Computed properties of Fe3Co2Mn (P4/mmm)

This crystal was built from Fe3Co2Ni (P4/mmm; itself made from CoFe by substitution) by replacing Ni by Mn.

PBEsol: plane-wave DFT (Quantum ESPRESSO), gave the structure
PET-OMat-S: machine-learned potential, relaxed for itself

Computing times, on virtual CPUs of a shared server
Method | k-points | One run
PBEsol (Quantum ESPRESSO) | 13×13×5 | 3.6 min on 8 CPUs
PET-OMat-S | n/a | under 1 s on 1 CPU
One run is the wall time to compute the 6-atom cell from scratch, at fixed geometry with those k-points, plus any analysis of its bands, orbitals and charges, which differs between methods.

The density of states is a broadened average over interpolated bands, and can be 20% or more from the value at the Fermi level itself. The formation energy's elemental references include antiferromagnetic fcc Mn. The spins were started parallel, and another order may lie lower.

data_Fe3Co2Mn
_symmetry_space_group_name_H-M 'P4/mmm'
_symmetry_Int_Tables_number 123
_cell_length_a 2.782
_cell_length_b 2.782
_cell_length_c 8.442
_cell_angle_alpha 90
_cell_angle_beta 90
_cell_angle_gamma 90
loop_
_atom_site_label
_atom_site_fract_x
_atom_site_fract_y
_atom_site_fract_z
Fe1 0 0 0.3349
Fe2 0 0 0
Co1 0.5 0.5 0.1664
Mn1 0.5 0.5 0.5

Property | PBEsol | PET-OMat-S
Formation energy (eV/atom) | 0.027 | 0.003
Spin moment per atom (μB) | 2.02 | n/a
Volume per atom (Å³) | 10.89 | 11.35
Bulk modulus (GPa) | n/a | 193
Density of states at E_F (states/eV per atom) | 0.89 | n/a

It has no band gap in PBEsol, and the states at the Fermi level are mainly Fe d and Mn d.

At 0 K, PET-OMat-S finds no imaginary vibration in a supercell of 24 atoms. In PBEsol it is unstable against its elements.